Relaxed structures: NbAu4

The outermost plane of Au on both faces of a (0001) film of NbAu4 was replaced by Ni, Ag or Hg. The film has 5 atoms in its cell. They relaxed, at the in-plane lattice that an earlier step gave it.

A (0001) film of NbAu4, about 12 Å thick ({111} on the underlying cubic axes), relaxed in PBEsol (VASP) (doubtful):
5
Lattice="2.8867 0 0 -1.4434 2.5 0 0 0 22.4541" pbc="T T F"
Au 0 0 6.506
Au 0 1.667 8.912
Nb 1.443 0.833 11.227
Au 0 0 13.542
Au 0 1.667 15.948

A (0001) film of NbAu4, about 12 Å thick ({111} on the underlying cubic axes), relaxed in r2SCAN (VASP):
5
Lattice="2.8867 0 0 -1.4434 2.5 0 0 0 22.4541" pbc="T T F"
Au 0 0 6.395
Au 0 1.667 8.876
Nb 1.443 0.833 11.227
Au 0 0 13.578
Au 0 1.667 16.059

A (0001) film of NbAu4, about 12 Å thick ({111} on the underlying cubic axes), with Ni for the outermost Au, spin-polarized, relaxed in PBEsol (VASP):
5
Lattice="2.8867 0 0 -1.4434 2.5 0 0 0 22.4421" pbc="T T F"
Ni 0 0 6.849
Au 0 1.667 8.883
Nb 1.443 0.833 11.221
Au 0 0 13.559
Ni 0 1.667 15.593

A (0001) film of NbAu4, about 12 Å thick ({111} on the underlying cubic axes), with Ni for the outermost Au, spin-polarized, relaxed in r2SCAN (VASP) (doubtful):
5
Lattice="2.8867 0 0 -1.4434 2.5 0 0 0 22.4421" pbc="T T F"
Ni 0 0 6.756
Au 0 1.667 8.833
Nb 1.443 0.833 11.221
Au 0 0 13.609
Ni 0 1.667 15.686

A (0001) film of NbAu4, about 12 Å thick ({111} on the underlying cubic axes), with Ag for the outermost Au, relaxed in PBEsol (VASP):
5
Lattice="2.8867 0 0 -1.4434 2.5 0 0 0 22.4421" pbc="T T F"
Ag 0 0 6.534
Au 0 1.667 8.89
Nb 1.443 0.833 11.221
Au 0 0 13.552
Ag 0 1.667 15.908

A (0001) film of NbAu4, about 12 Å thick ({111} on the underlying cubic axes), with Ag for the outermost Au, relaxed in r2SCAN (VASP):
5
Lattice="2.8867 0 0 -1.4434 2.5 0 0 0 22.4421" pbc="T T F"
Ag 0 0 6.427
Au 0 1.667 8.849
Nb 1.443 0.833 11.221
Au 0 0 13.593
Ag 0 1.667 16.015

A (0001) film of NbAu4, about 12 Å thick ({111} on the underlying cubic axes), with Hg for the outermost Au, relaxed in PBEsol (VASP):
5
Lattice="2.8867 0 0 -1.4434 2.5 0 0 0 22.4421" pbc="T T F"
Hg 0 0 6.276
Au 0 1.667 8.9
Nb 1.443 0.833 11.221
Au 0 0 13.542
Hg 0 1.667 16.166

A (0001) film of NbAu4, about 12 Å thick ({111} on the underlying cubic axes), with Hg for the outermost Au, relaxed in r2SCAN (VASP):
5
Lattice="2.8867 0 0 -1.4434 2.5 0 0 0 22.4421" pbc="T T F"
Hg 0 0 6.13
Au 0 1.667 8.864
Nb 1.443 0.833 11.221
Au 0 0 13.578
Hg 0 1.667 16.313
